Relaxed structures: La2Bi

Films of La2Bi with (100) faces were cut to different thicknesses. Each has the bulk's composition, and bare surfaces. The in-plane lattice was held at the bulk's, and all atoms relaxed.

The (100) surface of La2Bi (I4/mmm), 4.6 Å film, relaxed in PBEsol (VASP):
12
Lattice="18.3338 0 0 0 4.6264 0 0 0 15.3131" pbc="T T F"
La 0 0 6.24
La 9.167 0 6.243
La 3.405 2.313 6.605
La 14.929 2.313 6.605
Bi 6.82 2.313 6.726
Bi 11.514 2.313 6.726
Bi 2.347 0 8.587
Bi 15.987 0 8.587
La 5.762 0 8.708
La 12.572 0 8.708
La 0 2.313 9.071
La 9.167 2.313 9.073

The (100) surface of La2Bi (I4/mmm), 6.9 Å film, relaxed in PBEsol (VASP):
18
Lattice="18.3338 0 0 0 4.6264 0 0 0 17.6263" pbc="T T F"
La 9.167 0 5.925
La 0 0 6.498
Bi 6.802 2.313 6.458
Bi 11.532 2.313 6.458
La 3.468 2.313 6.727
La 14.866 2.313 6.727
Bi 2.488 0 8.813
La 5.971 0 8.813
La 12.363 0 8.813
Bi 15.846 0 8.813
La 0 2.313 8.813
La 9.167 2.313 8.813
La 3.468 2.313 10.899
La 14.866 2.313 10.899
La 0 0 11.128
Bi 6.802 2.313 11.168
Bi 11.532 2.313 11.168
La 9.167 0 11.702

The (100) surface of La2Bi (I4/mmm), 9.3 Å film, relaxed in PBEsol (VASP):
24
Lattice="18.3338 0 0 0 4.6264 0 0 0 19.9394" pbc="T T F"
La 9.167 0 6.197
La 0 0 6.485
La 3.518 2.313 6.619
Bi 6.806 2.313 6.601
Bi 11.528 2.313 6.601
La 14.816 2.313 6.619
La 0 2.313 8.625
Bi 2.552 0 8.696
Bi 15.782 0 8.696
La 5.937 0 8.898
La 12.397 0 8.898
La 9.167 2.313 9.023
La 0 0 10.917
La 3.23 2.313 11.042
La 15.104 2.313 11.042
Bi 6.615 2.313 11.243
Bi 11.719 2.313 11.243
La 9.167 0 11.315
Bi 2.361 0 13.339
La 5.649 0 13.32
La 12.685 0 13.32
Bi 15.973 0 13.339
La 9.167 2.313 13.455
La 0 2.313 13.742
